Computed properties of La2ScSbTe6 (Cm)

La2ScSbTe6 was modelled from Bi2InSbTe6 (Cm; itself made from Bi2Te3 by substitution) by replacing Bi by La, then replacing In by Sc.

How was it computed?
The geometry is from r2SCAN+D3(BJ) (our DFT code, 500 eV cutoff) under symmetry constraints. Values from the hybrid HSE06+D3(BJ) (our DFT code) and rVV10 (our DFT code) follow a separate relaxation.

Computing times, on virtual CPUs of a shared AMD EPYC server
Method | k-points | One run
r2SCAN+D3(BJ) (our DFT code) | 6×4×6 | 2.1 min on 2 CPUs
rVV10 (our DFT code) | 6×4×6 | 2.8 min on 1 CPU
r2SCAN+D3(BJ)-ATM (our DFT code) | 6×4×6 | 92 s on 2 CPUs
LC-ωPBE (VASP) | 3×2×3 | not given
HSE06+D3(BJ) (our DFT code) | 4×2×4 | 1.7 min on 2 CPUs
One run is the wall time to compute the 10-atom cell from scratch, at fixed geometry with those k-points, plus any analysis of its bands, orbitals and charges, which differs between methods. Semilocal runs correct the energies, forces and stresses of HSE06+D3(BJ) (our DFT code) for a coarse k-mesh, and a single run's time leaves them out.

Spin-orbit coupling is left out of the properties listed below, though the crystal holds Sb and Te. HSE06+D3(BJ) (our DFT code): In tests on layered crystals, this functional made a layer's own lattice about 1% too small, and put the layers about 3% too close. The HSE06+D3(BJ) k-mesh is coarse, which can put its gap about 0.05 eV off.

Where are the atoms?
The crystal is monoclinic (Cm). Its primitive cell in POSCAR format:
La2ScSbTe6
1.0
0 4.4055 0
-0.8648 0 7.7237
10.5351 -2.2027 0.0127
Sc Sb Te La
1 1 6 2
Direct
0.4057 0.8057 0.8115
0.6053 0.187 0.2106
0.1752 0.3744 0.3504
0.9926 0.9896 0.9852
0.3279 0.0797 0.6557
0.678 0.9028 0.356
0.4947 0.5114 0.9895
0.8326 0.6432 0.6652
0.899 0.3024 0.7981
0.089 0.704 0.1779

What does the calculation predict?
Property | r2SCAN+D3(BJ) | HSE06+D3(BJ) | rVV10
Band gap (eV) | 1.04 | 1.06 | 0.71
Formation energy (eV/atom) | −1.235 | −1.210 | −1.026
Volume per atom (Å³) | 35.85 | 33.28 | 36.53
Harmonic-mean electron mass (m_e) | 0.710 | 0.548 | n/a

In r2SCAN+D3(BJ) the gap is indirect; the valence edge is mainly Te p. LC-ωPBE typically makes a semiconductor's gap 4.5 eV too wide. The hybrid LC-ωPBE in the program VASP disagrees on the band gap, giving 5.75 eV.

What is known of its stability?
At 0 K, r2SCAN+D3(BJ) finds no imaginary vibration at the zone centre.